Relaxed structures: Rb3LiAg2Bi2

In Rb3LiAg2Bi2, a fraction x of the Bi atoms was replaced by Sb. Every composition used one cell of 16 atoms with 4 of these sites, and the atoms and the lattice relaxed.

Rb3LiAg2Bi2 (Pm), relaxed in HSE06 (VASP) (doubtful: the differences between the cells may be largely numerical noise or rounding):
{"group": "Pm", "cell": {"a": 6.964, "b": 6.138, "c": 7.078, "beta": 98.07}, "sites": [["Ag", "2c", 0.7971, 0.2484, 0.437], ["Bi", "1a", 0.5265, 0, 0.1964], ["Bi", "1b", 0.0804, 0.5, 0.6503], ["Li", "1b", 0.3726, 0.5, 0.3554], ["Rb", "1a", 0.015, 0, 0.0209], ["Rb", "1a", 0.3454, 0, 0.6451], ["Rb", "1b", 0.633, 0.5, 0.92]]}

Rb3LiAg2Bi2 (Pm), relaxed in PBEsol (GPAW):
{"group": "Pm", "cell": {"a": 6.811, "b": 5.937, "c": 7.052, "beta": 99.03}, "sites": [["Ag", "2c", 0.4428, 0.2477, 0.7898], ["Bi", "1a", 0.1918, 0, 0.5198], ["Bi", "1b", 0.6499, 0.5, 0.0804], ["Li", "1b", 0.3407, 0.5, 0.3917], ["Rb", "1a", 0.0354, 0, 0.0119], ["Rb", "1a", 0.648, 0, 0.3408], ["Rb", "1b", 0.9109, 0.5, 0.6428]]}

Rb3LiAg2Bi2 (Pm), relaxed in r2SCAN (VASP):
{"group": "Pm", "cell": {"a": 6.882, "b": 5.973, "c": 7.177, "beta": 97.91}, "sites": [["Ag", "2c", 0.4406, 0.2473, 0.7895], ["Bi", "1a", 0.1955, 0, 0.5207], ["Bi", "1b", 0.6396, 0.5, 0.0784], ["Li", "1b", 0.3402, 0.5, 0.3854], ["Rb", "1a", 0.0417, 0, 0.0161], ["Rb", "1a", 0.6554, 0, 0.3424], ["Rb", "1b", 0.9086, 0.5, 0.6451]]}

Rb6Li2Ag4Bi3Sb (Cm), unstable to distortion according to a learned potential, relaxed in PBEsol (GPAW):
{"group": "Cm", "cell": {"a": 13.565, "b": 11.826, "c": 8.969, "beta": 129.31}, "sites": [["Ag", "4b", 0.3267, 0.1239, 0.2114], ["Ag", "4b", 0.3269, 0.3761, 0.2146], ["Bi", "2a", 0.3357, 0, 0.4816], ["Bi", "4b", 0.2844, 0.2511, 0.9207], ["Li", "4b", 0.4733, 0.2529, 0.6078], ["Rb", "2a", 0.0107, 0, 0.9825], ["Rb", "2a", 0.0132, 0.5, 0.9895], ["Rb", "2a", 0.1532, 0.5, 0.6536], ["Rb", "2a", 0.1532, 0, 0.6594], ["Rb", "4b", 0.1351, 0.2514, 0.3575], ["Sb", "2a", 0.3365, 0.5, 0.4754]]}

Rb6Li2Ag4Bi3Sb (Cm), unstable to distortion according to a learned potential, relaxed in r2SCAN (VASP):
{"group": "Cm", "cell": {"a": 13.733, "b": 11.902, "c": 9.21, "beta": 129.73}, "sites": [["Ag", "4b", 0.3252, 0.1239, 0.2113], ["Ag", "4b", 0.3265, 0.3762, 0.2158], ["Bi", "2a", 0.3362, 0, 0.4795], ["Bi", "4b", 0.2802, 0.2515, 0.923], ["Li", "4b", 0.4763, 0.255, 0.6125], ["Rb", "2a", 0.0106, 0, 0.9794], ["Rb", "2a", 0.015, 0.5, 0.9845], ["Rb", "2a", 0.1548, 0.5, 0.6509], ["Rb", "2a", 0.1576, 0, 0.6596], ["Rb", "4b", 0.1329, 0.2516, 0.3554], ["Sb", "2a", 0.3389, 0.5, 0.4758]]}

Rb3LiAg2BiSb (Pm), relaxed in HSE06 (VASP) (doubtful: the differences between the cells may be largely numerical noise or rounding):
{"group": "Pm", "cell": {"a": 6.904, "b": 6.098, "c": 7.035, "beta": 98.16}, "sites": [["Ag", "2c", 0.7912, 0.2482, 0.4325], ["Bi", "1b", 0.0774, 0.5, 0.6471], ["Li", "1b", 0.3793, 0.5, 0.3551], ["Rb", "1a", 0.0182, 0, 0.0252], ["Rb", "1a", 0.3494, 0, 0.6472], ["Rb", "1b", 0.6305, 0.5, 0.9236], ["Sb", "1a", 0.5298, 0, 0.1991]]}

Rb3LiAg2BiSb (Pm), relaxed in PBEsol (GPAW):
{"group": "Pm", "cell": {"a": 6.757, "b": 5.892, "c": 6.997, "beta": 99.03}, "sites": [["Ag", "2c", 0.4385, 0.2479, 0.7844], ["Bi", "1b", 0.6468, 0.5, 0.0785], ["Li", "1b", 0.3372, 0.5, 0.3923], ["Rb", "1a", 0.0397, 0, 0.016], ["Rb", "1a", 0.6517, 0, 0.3463], ["Rb", "1b", 0.9144, 0.5, 0.6419], ["Sb", "1a", 0.1955, 0, 0.5233]]}

Rb3LiAg2BiSb (Pm), relaxed in r2SCAN (VASP):
{"group": "Pm", "cell": {"a": 6.864, "b": 5.95, "c": 7.082, "beta": 97.97}, "sites": [["Ag", "2c", 0.4354, 0.248, 0.7849], ["Bi", "1b", 0.6382, 0.5, 0.0768], ["Li", "1b", 0.3419, 0.5, 0.3858], ["Rb", "1a", 0.0414, 0, 0.0192], ["Rb", "1a", 0.6575, 0, 0.3485], ["Rb", "1b", 0.9134, 0.5, 0.6423], ["Sb", "1a", 0.199, 0, 0.5247]]}

Rb6Li2Ag4BiSb3 (Cm), unstable to distortion according to a learned potential, relaxed in PBEsol (GPAW):
{"group": "Cm", "cell": {"a": 13.509, "b": 11.799, "c": 8.876, "beta": 129.73}, "sites": [["Ag", "4b", 0.0738, 0.3733, 0.208], ["Ag", "4b", 0.0768, 0.1254, 0.2136], ["Bi", "2a", 0.0352, 0, 0.9179], ["Li", "2a", 0.2244, 0.5, 0.6045], ["Li", "2a", 0.2308, 0, 0.6216], ["Rb", "2a", 0.3876, 0.5, 0.3613], ["Rb", "2a", 0.3884, 0, 0.3614], ["Rb", "4b", 0.2584, 0.2545, 0.9854], ["Rb", "4b", 0.4033, 0.2473, 0.6553], ["Sb", "2a", 0.0319, 0.5, 0.9245], ["Sb", "4b", 0.0861, 0.2505, 0.475]]}

Rb6Li2Ag4BiSb3 (Cm), unstable to distortion according to a learned potential, relaxed in r2SCAN (VASP):
{"group": "Cm", "cell": {"a": 13.681, "b": 11.887, "c": 9.11, "beta": 130.06}, "sites": [["Ag", "4b", 0.073, 0.3733, 0.2084], ["Ag", "4b", 0.076, 0.1256, 0.2145], ["Bi", "2a", 0.0308, 0, 0.9203], ["Li", "2a", 0.2249, 0.5, 0.6065], ["Li", "2a", 0.2345, 0, 0.6265], ["Rb", "2a", 0.3853, 0, 0.358], ["Rb", "2a", 0.3864, 0.5, 0.3613], ["Rb", "4b", 0.2594, 0.2551, 0.9816], ["Rb", "4b", 0.4063, 0.2475, 0.6545], ["Sb", "2a", 0.0286, 0.5, 0.9268], ["Sb", "4b", 0.0876, 0.2509, 0.4742]]}

Rb3LiAg2Sb2 (Pm), relaxed in HSE06 (VASP) (doubtful: two programs disagree under PBEsol):
{"group": "Pm", "cell": {"a": 6.787, "b": 6.081, "c": 7.014, "beta": 98.19}, "sites": [["Ag", "2c", 0.7987, 0.2489, 0.4356], ["Li", "1b", 0.3707, 0.5, 0.3603], ["Rb", "1a", 0.0169, 0, 0.0147], ["Rb", "1a", 0.3457, 0, 0.6472], ["Rb", "1b", 0.627, 0.5, 0.9227], ["Sb", "1a", 0.5325, 0, 0.2028], ["Sb", "1b", 0.0771, 0.5, 0.6434]]}

Rb3LiAg2Sb2 (Pm), relaxed in PBEsol (GPAW) (doubtful: two programs disagree under PBEsol):
{"group": "Pm", "cell": {"a": 6.757, "b": 5.903, "c": 6.828, "beta": 98.96}, "sites": [["Ag", "2c", 0.4409, 0.2478, 0.7937], ["Li", "1b", 0.3469, 0.5, 0.382], ["Rb", "1a", 0.0237, 0, 0.0132], ["Rb", "1a", 0.6511, 0, 0.3436], ["Rb", "1b", 0.9151, 0.5, 0.6355], ["Sb", "1a", 0.1989, 0, 0.5264], ["Sb", "1b", 0.6448, 0.5, 0.079]]}

Rb3LiAg2Sb2 (Pm), relaxed in r2SCAN (VASP) (doubtful: two programs disagree under PBEsol):
{"group": "Pm", "cell": {"a": 6.826, "b": 5.943, "c": 6.985, "beta": 98.07}, "sites": [["Ag", "2c", 0.4399, 0.2473, 0.7929], ["Li", "1b", 0.343, 0.5, 0.3784], ["Rb", "1a", 0.0321, 0, 0.0172], ["Rb", "1a", 0.6585, 0, 0.3439], ["Rb", "1b", 0.9114, 0.5, 0.6382], ["Sb", "1a", 0.203, 0, 0.527], ["Sb", "1b", 0.6345, 0.5, 0.0767]]}
